Relaxed structures: ScBi3S6

The amount of I in ScBi3S6 was varied, by putting it in place of one S atom (site 1 of 2) in cells of 40 and 20 atoms. In each cell the atoms and the lattice relaxed.

ScBi3S6 (R-3), relaxed in MS1 (VASP):
{"group": "R-3", "cell": {"a": 11.846, "c": 13.223}, "sites": [["Bi", "18f", 0.0569, 0.2638, 0.2003], ["S", "18f", 0.0311, 0.2004, 0.3969], ["S", "18f", 0.0312, 0.1882, 0.8813], ["Sc", "3a", 0, 0, 0], ["Sc", "3b", 0, 0, 0.5]]}

ScBi3S6 (R-3), relaxed in MS-B86bl (VASP):
{"group": "R-3", "cell": {"a": 11.887, "c": 13.256}, "sites": [["Bi", "18f", 0.0575, 0.2635, 0.2004], ["S", "18f", 0.0312, 0.1881, 0.8811], ["S", "18f", 0.0316, 0.2007, 0.3972], ["Sc", "3a", 0, 0, 0], ["Sc", "3b", 0, 0, 0.5]]}

ScBi3S6 (R-3), relaxed in LDA (CP2K):
{"group": "R-3", "cell": {"a": 11.547, "c": 13.122}, "sites": [["Bi", "18f", 0.0552, 0.2658, 0.1992], ["S", "18f", 0.0266, 0.1975, 0.3973], ["S", "18f", 0.0334, 0.1904, 0.886], ["Sc", "3a", 0, 0, 0], ["Sc", "3b", 0, 0, 0.5]]}

I substituting for S (site 1 of 2) in ScBi3S6 (R-3), 4.17% I, relaxed in PBEsol (our DFT code):
40
Lattice="-0.0513 6.549 9.1624 5.7104 3.3378 -9.2454 -5.6825 3.3809 -9.2091" pbc="T T T"
S 2.126 6.463 -12.89
S -1.189 4.762 -12.757
Sc 0.09 6.473 -11.319
S 1.22 8.492 -10.215
S -2.133 6.951 -10.093
S 1.032 4.593 -10.022
S 3.706 3.615 -7.762
S -4.327 4.883 -7.788
S 0.678 11.378 -7.745
Bi 1.808 8.794 -7.498
Bi -2.706 7.222 -7.408
Bi 0.916 3.971 -7.313
Bi 4.847 6.072 -6.915
Bi -2.941 2.797 -6.43
Bi -1.802 11.204 -6.411
S 2.004 6.35 -6.302
S -1.292 5.139 -6.206
S -0.661 8.574 -6.218
Sc 0.055 6.646 -4.686
I 4.478 4.972 -4.005
S 0.657 4.745 -3.071
S -1.971 6.974 -3.113
S 1.227 8.185 -3.042
Bi -4.722 7.333 -2.859
Bi 2.932 10.46 -2.853
Bi 1.859 2.192 -2.731
Bi -1.885 4.511 -1.92
S 4.39 8.317 -1.757
Bi -0.956 9.248 -1.832
Bi 2.543 6.172 -1.653
S -3.802 9.544 -1.707
S -0.677 1.914 -1.562
Sc 5.623 9.832 -0.131
S -1.227 4.966 0.791
S 2.169 6.504 0.999
S -1.006 8.581 0.969
Sc -0.044 6.641 2.368
S 0.85 4.572 3.62
S -2.243 6.783 3.676
S 1.259 8.404 3.723

I substituting for S (site 1 of 2) in ScBi3S6 (R-3), 4.17% I, relaxed in r2SCAN (our DFT code):
40
Lattice="-0.0493 6.6105 9.2225 5.7695 3.3804 -9.3124 -5.7721 3.4385 -9.2896" pbc="T T T"
I -1.218 8.353 -13.337
S 2.152 6.55 -12.9
S -1.202 4.769 -12.764
Sc 0.062 6.544 -11.339
S 1.261 8.518 -10.199
S -2.177 7.137 -10.146
S 0.937 4.617 -10.027
S 3.745 3.662 -7.856
S -4.443 5.018 -7.905
S 0.736 11.527 -7.868
Bi -2.725 7.351 -7.553
Bi 1.791 8.86 -7.581
Bi 0.909 4.065 -7.384
Bi 4.94 6.156 -6.93
Bi -2.99 2.808 -6.481
Bi -1.82 11.421 -6.487
S -1.32 5.239 -6.388
S 1.996 6.433 -6.384
S -0.68 8.687 -6.348
Sc -0.005 6.726 -4.77
S 0.627 4.773 -3.198
S -2.059 7.014 -3.199
S 1.187 8.304 -3.148
Bi -4.862 7.462 -2.907
Bi 2.997 10.586 -2.899
Bi 1.859 2.172 -2.773
Bi -1.893 4.593 -1.947
Bi -0.964 9.313 -1.87
S 4.408 8.393 -1.787
S -3.883 9.653 -1.792
Bi 2.405 6.258 -1.691
S -0.682 1.914 -1.637
Sc 5.686 9.931 -0.151
S -1.165 4.992 0.837
S 2.228 6.657 1.033
S -1.044 8.663 1.049
Sc -0.012 6.716 2.415
S 0.782 4.632 3.741
S -2.22 6.959 3.773
S 1.363 8.436 3.807

I substituting for S (site 1 of 2) in ScBi3S6 (R-3), 4.17% I, relaxed in HSE06 (our DFT code):
40
Lattice="-0.0619 6.5978 9.2385 5.7657 3.3753 -9.3375 -5.7741 3.4511 -9.3117" pbc="T T T"
I -1.187 8.326 -13.342
S 2.167 6.565 -12.857
S -1.197 4.759 -12.736
Sc 0.059 6.551 -11.313
S -2.181 7.2 -10.171
S 1.291 8.489 -10.178
S 0.897 4.58 -10.027
S -4.473 5.067 -7.953
S 3.739 3.633 -7.881
S 0.758 11.525 -7.915
Bi -2.704 7.365 -7.62
Bi 1.777 8.833 -7.603
Bi 0.897 4.099 -7.423
Bi 4.972 6.167 -6.923
Bi -2.98 2.763 -6.515
S -1.329 5.255 -6.492
Bi -1.908 11.429 -6.544
S 1.978 6.417 -6.424
S -0.677 8.68 -6.425
Sc -0.048 6.715 -4.825
S 0.593 4.754 -3.281
S -2.089 6.996 -3.257
S 1.162 8.308 -3.231
Bi -4.947 7.484 -2.909
Bi 3.026 10.628 -2.898
Bi 1.908 2.117 -2.77
Bi -1.888 4.63 -1.965
Bi -0.955 9.266 -1.907
Bi 2.25 6.264 -1.783
S 4.387 8.387 -1.803
S -3.894 9.65 -1.817
S -0.667 1.916 -1.65
Sc 5.674 9.916 -0.157
S -1.131 4.968 0.892
S 2.222 6.672 1.076
S -1.075 8.635 1.09
Sc -0.007 6.705 2.446
S 0.73 4.619 3.799
S -2.206 7.012 3.827
S 1.388 8.404 3.856

I substituting for S (site 1 of 2) in ScBi3S6 (R-3), 4.17% I, relaxed in LDA (CP2K):
40
Lattice="-0.0528 6.4569 9.1774 5.66 3.3071 -9.2734 -5.6397 3.3561 -9.2392" pbc="T T T"
I -1.239 8.176 -13.264
S 2.094 6.437 -12.896
S -1.137 4.669 -12.753
Sc 0.082 6.398 -11.322
S 1.193 8.387 -10.216
S -2.117 6.898 -10.121
S 1.015 4.538 -10.03
S 3.657 3.617 -7.873
S -4.281 4.869 -7.901
S 0.68 11.234 -7.865
Bi -2.66 7.226 -7.466
Bi 1.792 8.652 -7.528
Bi 0.865 3.951 -7.339
Bi 4.844 5.974 -6.911
Bi -2.968 2.777 -6.446
Bi -1.725 11.185 -6.429
S 1.994 6.269 -6.272
S -1.308 5.102 -6.241
S -0.646 8.517 -6.205
Sc 0.032 6.566 -4.719
S 0.622 4.66 -3.163
S -1.99 6.884 -3.204
S 1.21 8.097 -3.13
Bi -4.738 7.246 -2.895
Bi 2.924 10.34 -2.893
Bi 1.833 2.118 -2.758
Bi -1.858 4.49 -1.928
Bi -0.926 9.09 -1.836
Bi 2.431 6.088 -1.658
S 4.32 8.203 -1.746
S -3.778 9.401 -1.703
S -0.659 1.894 -1.565
Sc 5.568 9.711 -0.158
S -1.158 4.878 0.819
S 2.162 6.506 1.01
S -1.046 8.449 1.002
Sc -0.03 6.561 2.387
S 0.855 4.544 3.659
S -2.211 6.711 3.693
S 1.273 8.295 3.731

I substituting for S (site 1 of 2) in ScBi3S6 (R-3), 8.33% I, relaxed in PBEsol (our DFT code):
20
Lattice="5.5282 3.1098 4.7538 -5.6286 3.2347 4.8019 0.0586 -6.5482 4.9386" pbc="T T T"
I -1.298 1.557 5.613
S -1.068 -1.921 5.973
S 2.178 -0.164 6.036
S 3.552 3.398 6.215
S 1.376 -5.064 6.32
S -5.003 1.297 6.293
Bi 0.842 3.792 6.736
Bi 3.003 -2.735 6.751
Bi -3.733 -1.172 6.798
Bi -0.732 -4.017 7.554
Sc 0.08 -0.249 7.574
Bi 3.86 1.17 7.754
S -1.425 4.819 7.879
S -3.617 -3.675 8.017
Bi -3.411 2.77 7.958
S 4.995 -1.478 8.093
S -2.229 0.193 8.733
S 1.201 1.779 8.697
S 1.054 -2.176 8.817
Sc -0.061 -0.264 14.381

I substituting for S (site 1 of 2) in ScBi3S6 (R-3), 8.33% I, relaxed in r2SCAN (our DFT code) (doubtful: it relaxed to a cell whose proportions differ from the given one's by over 8%):
20
Lattice="5.4548 3.0634 5.3674 -5.5113 3.217 5.3523 0.1064 -6.4124 5.4947" pbc="T T T"
I -1.148 1.605 6.191
S -1.026 -2.021 6.735
S 2.347 -0.123 6.772
S -4.928 1.24 6.94
S 3.428 3.47 6.891
S 1.514 -4.977 7.036
Bi -3.548 -1.314 7.824
Bi 0.628 3.857 7.82
Bi 3.142 -2.505 7.89
Sc 0.129 -0.212 8.204
Bi -0.548 -3.997 8.367
Bi 3.78 1.34 8.441
Bi -3.473 2.685 8.659
S -3.436 -3.631 9.239
S -1.468 4.766 9.18
S 4.989 -1.327 9.354
S 1.061 1.921 9.445
S -2.183 0.046 9.482
S 1.241 -2.046 9.588
Sc -0.084 6.248 10.699

I substituting for S (site 1 of 2) in ScBi3S6 (R-3), 8.33% I, relaxed in LDA (CP2K):
20
Lattice="5.4829 3.0717 4.7386 -5.5966 3.2036 4.7974 0.0583 -6.4921 4.9384" pbc="T T T"
I -1.308 1.513 5.596
S -1.051 -1.919 5.964
S 2.148 -0.155 6.019
S 3.501 3.374 6.149
S 1.387 -5.027 6.298
S -4.99 1.267 6.26
Bi 3.01 -2.699 6.748
Bi 0.791 3.767 6.723
Bi -3.731 -1.21 6.799
Bi -0.705 -3.996 7.537
Sc 0.07 -0.256 7.551
Bi 3.826 1.193 7.723
Bi -3.404 2.717 7.943
S -1.433 4.765 7.901
S -3.586 -3.657 8.075
S 4.96 -1.456 8.133
S -2.21 0.16 8.716
S 1.157 1.756 8.67
S 1.06 -2.138 8.801
Sc -0.073 -0.274 14.375
